Relaxed structures: BaCu2S2

In BaCu2S2, every S atom was replaced by As or Se. Each began in the structure of BaCu2S2, and the atoms and the lattice relaxed within its symmetry.

BaCu2As2 (I4/mmm), relaxed in r2SCAN (VASP):
{"group": "I4/mmm", "cell": {"a": 4.208, "c": 11.741}, "sites": [["As", "4e", 0, 0, 0.3574], ["Ba", "2a", 0, 0, 0], ["Cu", "4d", 0, 0.5, 0.25]]}

BaCu2As2 (I4/mmm), relaxed in PBEsol (VASP):
{"group": "I4/mmm", "cell": {"a": 4.208, "c": 11.203}, "sites": [["As", "4e", 0, 0, 0.3624], ["Ba", "2a", 0, 0, 0], ["Cu", "4d", 0, 0.5, 0.25]]}

BaCu2Se2 (I4/mmm), held on the lattice of BaCu2S2, relaxed in PBEsol (VASP):
{"group": "I4/mmm", "cell": {"a": 3.84, "c": 12.407}, "sites": [["Ba", "2a", 0, 0, 0], ["Cu", "4d", 0, 0.5, 0.25], ["Se", "4e", 0, 0, 0.3676]]}
